Magnetic moments of Sc6Mn16Pd7 (Fm-3m)

The starting structure is that of Sc6Pd7Al16 (Fm-3m), with Al replaced by Mn.

VASP relaxed the atoms and the lattice in PBE, with PBE PAW potentials (Sc_sv, Mn_pv, Pd), a 520 eV cutoff, Gaussian smearing of 0.1 eV and 4×4×4 k-points along the computed cell's own vectors. The spins are collinear and spin–orbit coupling is left out, so no moment has an orbital part. An atom's moment is the part within a sphere round it, so the atoms' moments needn't add up to the cell's. In a test, such moments on V to Ni lay typically 0.2 to 0.4 μB from measured ordered moments.

Computing times, on virtual CPUs of a shared server
Method | k-points | Work | Runs | Total CPU time
PBE (VASP) | 4×4×4 | 1 cell of 29 atoms, relaxed | 4 | 5.9 h
A total includes any relaxation, mostly from another method's geometry, and further runs for band edges, spin states, other properties or references, whose cells and meshes can differ.

The PBE formation energy is against the pure elements, each relaxed by the same method, and has no fitted corrections. In a test on known compounds, such values lay typically 0.05 eV per atom from measured enthalpies, and over 0.18 in one case of ten. It doesn't show whether the crystal is stable against other compounds.

Property | Method and value
Net spin moment of the 29-atom cell | PBE gives 52.10 μB
Formation energy | PBE gives −0.070 eV/atom
Volume | PBE gives 16.33 Å³ per atom

In PBE the state given has parallel spins, and no gap or one of under 0.1 eV. Its spins started with sizes of 4 μB on Mn. The crystal was relaxed from a start with parallel spins. No other order was tried, so the true one is left open. The relaxation kept the symmetry of the atoms and their starting spins. Any distortions of under 0.02 Å were then averaged out.

The crystal is cubic, Fm-3m (No. 225), with a = 12.373 Å. These and the sites are of the conventional cell, and the computed one has 29 atoms.

Element | Site | Position | Spin moment in PBE (μB)
Sc | 24e | 0, 0, 0.2018 | −0.25
Mn | 32f | 0.1204, 0.1204, 0.3796 | 3.47
Mn | 32f | 0.1752, 0.1752, 0.1752 | 2.86
Pd | 4b | 0, 0, 1/2 | 0.41
Pd | 24d | 0, 1/4, 1/4 | 0.23